CaNi3Zn2 (P6/mmm)

This crystal was modelled from CaNi3Al2 (P6/mmm) by replacing Al by Zn.

Method
r2SCAN: meta-GGA DFT (our DFT code), gave the structure
PBEsol: plane-wave DFT (our DFT code), relaxed for itself

Computing times, on virtual CPUs of a shared AMD EPYC server
Method | k-points | One run
r2SCAN (our DFT code) | 9×9×11 | 54 s on 1 CPU
PBEsol (our DFT code) | 9×9×11 | 39 s on 1 CPU
revTPSS (VASP) | 9×9×11 | not given
TASK (VASP) | 9×9×11 | not given
HSE06 (our DFT code) | 7×7×9 | 2 min on 6 CPUs
One run is the wall time to compute the 6-atom cell from scratch, at fixed geometry with those k-points, plus any analysis of its bands, orbitals and charges, which differs between methods.

The properties listed below are for a state with no moment on Ni. The plasma energy is the unscreened one, from the bands' slopes on the Fermi surface, which was sampled on a fine grid of its own, and not on the k-mesh. It is not the plasmon's energy, which is shifted by transitions between bands. Among metals that have been measured, Drude fits to optical data mostly come within 10% of such values for simple and noble metals. They are up to about 40% lower for transition metals and their compounds, and lower still for strongly correlated ones. The mean over directions is a root mean square, and can be far from the value in any one direction: here the values in the basal plane and along c differ by a factor of up to 2.1. The product ρλ of resistivity and mean free path follows from the Fermi surface alone, which was sampled on a fine grid of its own, and not on the k-mesh. It assumes one mean free path λ for all electrons, and gives neither ρ nor λ by itself. The smaller it is, the less resistivity a thin film's or wire's surfaces add. As a guide to real films it is rough: among metals that have been measured, fits to resistivity against thickness match it for some, and are larger for most, at times tenfold. The mean over directions is a harmonic one, and can be far from the value in any one direction: here the values in the basal plane and along c differ by a factor of up to 2.6.

Structure
data_CaNi3Zn2
_symmetry_space_group_name_H-M 'P6/mmm'
_symmetry_Int_Tables_number 191
_cell_length_a 5.119
_cell_length_b 5.119
_cell_length_c 3.841
_cell_angle_alpha 90
_cell_angle_beta 90
_cell_angle_gamma 120
loop_
_atom_site_label
_atom_site_fract_x
_atom_site_fract_y
_atom_site_fract_z
Zn1 0.3333 0.6667 0
Ca1 0 0 0
Ni1 0 0.5 0.5

Properties
Property | r2SCAN | PBEsol
Formation energy (eV/atom) | −0.249 | −0.265
Volume per atom (Å³) | 14.53 | 14.32
Drude plasma energy (mean over directions), in eV | 4.83 | 4.68
Resistivity times mean free path, ρλ (mean over directions), in 10⁻¹⁶ Ω m² | 11.3 | 11.5

It has no band gap in r2SCAN, and the states at the Fermi level are mainly Ni d. It has none in HSE06 either.

Stability
At 0 K, PBEsol finds no imaginary vibration in a supercell of 96 atoms.